Orthorhombic InGa2BAs4 from first principles

InGa2BAs4 was built from InGa2AlAs4 (Pmm2; itself made from GaAs by substitution) by replacing Al by B.

Method
The geometry is from r2SCAN (our DFT code, 500 eV cutoff) under symmetry constraints. Single-point runs followed with G0W0@HSE06 (VASP). Values from PBEsol (our DFT code) follow a separate relaxation.

Computing times, on virtual CPUs of a shared AMD EPYC server
Method | k-points | One run
r2SCAN (our DFT code) | 10×10×4 | 3.7 min on 1 CPU
PBEsol (our DFT code) | 10×10×4 | 1.8 min on 1 CPU
TASK (GPAW) | 10×10×4 | not given
r2SCAN+SOC (our DFT code) | 10×10×4 | 3.7 min on 4 CPUs
HSE06 (VASP) | 6×6×2 | not given
CAM-B3LYP (VASP) | 4×4×2 | not given
G0W0@HSE06 (VASP) | 4×4×1 | not given
evGW0@r2SCAN (VASP) | 4×4×1 | not given
One run is the wall time to compute the 8-atom cell from scratch, at fixed geometry with those k-points, plus any analysis of its bands, orbitals and charges, which differs between methods. Semilocal runs correct the energies, forces and stresses of CAM-B3LYP (VASP) for a coarse k-mesh, and a single run's time leaves them out.

The G0W0@HSE06 gap is rough, as its basis and k-mesh aren't fully converged.

Properties
Band gap (eV): r2SCAN gives 0.37, G0W0@HSE06 gives 0.98, PBEsol gives 0.04
Formation energy (eV/atom): r2SCAN gives −0.170, PBEsol gives −0.042
Volume per atom (Å³): r2SCAN gives 21.60, PBEsol gives 21.38
Harmonic-mean hole mass (m_e): r2SCAN gives 0.11

In r2SCAN the gap is direct; the valence edge is mainly As p; the conduction edge is mainly B s and As s. The self-consistent evGW0@r2SCAN in the program VASP gives a band gap of 0.82 eV. CAM-B3LYP typically makes a semiconductor's gap 2.5 eV too wide. The hybrid CAM-B3LYP in the program VASP disagrees on the band gap, giving 3.47 eV. The tight-binding model GFN1-xTB has no result, as it failed a test of convergence.

Stability
At 0 K, r2SCAN finds no imaginary vibration at the zone centre.

Structure
data_InGa2BAs4
_symmetry_space_group_name_H-M 'Pmm2'
_symmetry_Int_Tables_number 25
_cell_length_a 3.889
_cell_length_b 3.889
_cell_length_c 11.425
_cell_angle_alpha 90
_cell_angle_beta 90
_cell_angle_gamma 90
loop_
_atom_site_label
_atom_site_fract_x
_atom_site_fract_y
_atom_site_fract_z
B1 0 0 0.5102
Ga1 0 0 0.99
Ga2 0.5 0.5 0.736
As1 0 0.5 0.6078
As2 0.5 0 0.4138
As3 0 0.5 0.1157
As4 0.5 0 0.8626
In1 0.5 0.5 0.264